Relaxed structures: TiCo2Ni

One point defect at a time was put into TiCo2Ni: Co vacancy; Ni vacancy. The perfect cell has 32 atoms. Its lattice was held, and the atoms relaxed.

A neutral Co vacancy in TiCo2Ni (P4/mmm), 32-atom cell, spin-polarized, relaxed in r2SCAN (doubtful):
{"group": "Immm", "cell": {"a": 7.081, "b": 7.081, "c": 14.752}, "sites": [["Co", "2a", 0, 0, 0], ["Co", "2c", 0, 0, 0.5], ["Co", "2d", 0, 0.5, 0], ["Co", "4i", 0, 0, 0.2475], ["Co", "4j", 0, 0.5, 0.2511], ["Co", "8k", 0.25, 0.25, 0.25], ["Co", "8n", 0.2482, 0.2472, 0.5], ["Ni", "8l", 0, 0.2471, 0.3747], ["Ni", "8l", 0, 0.2486, 0.1243], ["Ti", "8m", 0.2447, 0.5, 0.3784], ["Ti", "8m", 0.2485, 0.5, 0.1252]]}

A neutral Co vacancy in TiCo2Ni (P4/mmm), 32-atom cell, spin-polarized, relaxed in PBEsol:
{"group": "Immm", "cell": {"a": 7.103, "b": 7.103, "c": 14.18}, "sites": [["Co", "2b", 0, 0.5, 0.5], ["Co", "2c", 0, 0, 0.5], ["Co", "2d", 0, 0.5, 0], ["Co", "4i", 0, 0, 0.2478], ["Co", "4j", 0, 0.5, 0.253], ["Co", "8k", 0.25, 0.25, 0.25], ["Co", "8n", 0.2492, 0.2548, 0], ["Ni", "8l", 0, 0.2518, 0.3751], ["Ni", "8l", 0, 0.2544, 0.1253], ["Ti", "8m", 0.2433, 0, 0.1215], ["Ti", "8m", 0.2479, 0, 0.3733]]}

A neutral Ni vacancy in TiCo2Ni (P4/mmm), 32-atom cell, spin-polarized, relaxed in r2SCAN (doubtful):
{"group": "I4/mmm", "cell": {"a": 7.081, "c": 14.752}, "sites": [["Co", "16n", 0, 0.2474, 0.3744], ["Co", "16n", 0, 0.2504, 0.124], ["Ni", "2a", 0, 0, 0], ["Ni", "4c", 0, 0.5, 0], ["Ni", "4d", 0, 0.5, 0.25], ["Ni", "4e", 0, 0, 0.2492], ["Ti", "8f", 0.25, 0.25, 0.25], ["Ti", "8h", 0.2452, 0.2452, 0.5]]}

A neutral Ni vacancy in TiCo2Ni (P4/mmm), 32-atom cell, spin-polarized, relaxed in PBEsol:
{"group": "I4/mmm", "cell": {"a": 7.103, "c": 14.18}, "sites": [["Co", "16n", 0, 0.2481, 0.3741], ["Co", "16n", 0, 0.2499, 0.1237], ["Ni", "2a", 0, 0, 0], ["Ni", "4c", 0, 0.5, 0], ["Ni", "4d", 0, 0.5, 0.25], ["Ni", "4e", 0, 0, 0.2498], ["Ti", "8f", 0.25, 0.25, 0.25], ["Ti", "8h", 0.2423, 0.2423, 0.5]]}
